Computed properties of YGa2In2N5 (Immm)

YGa2In2N5 was built from YSc2In2N5 (Immm; itself made from ScN by substitution) by replacing Sc by Ga.

How was it computed?
Structure relaxed by r2SCAN in our DFT code. Relaxed separately: PBE (VASP), the machine-learned potential PET-OMat-S and PBEsol (our DFT code).

Computing times, on virtual CPUs of a shared Intel Xeon (Granite Rapids) server
Method | k-points | One run
r2SCAN (our DFT code) | 10×10×10 | 2.9 min on 2 CPUs
r2SCAN (VASP) | 10×10×10 | not given
PBE (VASP) | 10×10×10 | not given
PBEsol (our DFT code) | 10×10×10 | 52 s on 1 CPU
PET-OMat-S | n/a | under 1 s on 1 CPU
One run is the wall time to compute the 10-atom cell from scratch, at fixed geometry with those k-points, plus any analysis of its bands, orbitals and charges, which differs between methods.

A machine-learned potential finds that this structure, once disturbed, distorts and gains at least 193 meV per atom. The density of states is a broadened average over interpolated bands, and can be 20% or more from the value at the Fermi level itself.

Where are the atoms?
Orthorhombic, Immm (No. 71), with a = 3.214 Å, b = 4.638 Å, c = 15.986 Å
N 4j (1/2, 0, 0.1890), 4j (0, 1/2, 0.1050), 2b (1/2, 0, 0)
Ga 4i (0, 0, 0.0999)
Y 2c (0, 0, 1/2)
In 4i (0, 0, 0.3000)

What does the calculation predict?
Method | Band gap (eV) | Formation energy (eV/atom) | Volume per atom (Å³) | Density of states at E_F (states/eV per atom)
r2SCAN | 0.46 | −0.316 | 11.91 | n/a
PBE | 0.00 | −0.126 | 12.28 | 0.01
PET-OMat-S | n/a | −0.181 | 12.27 | n/a
PBEsol | 0.08 | −0.259 | 11.83 | n/a

In r2SCAN the gap is indirect; the valence edge is mainly N p; the conduction edge is mainly N s and Ga s.

What is known of its stability?
At 0 K, PET-OMat-S finds it unstable, with imaginary vibration at the zone centre (down to 263i cm⁻¹).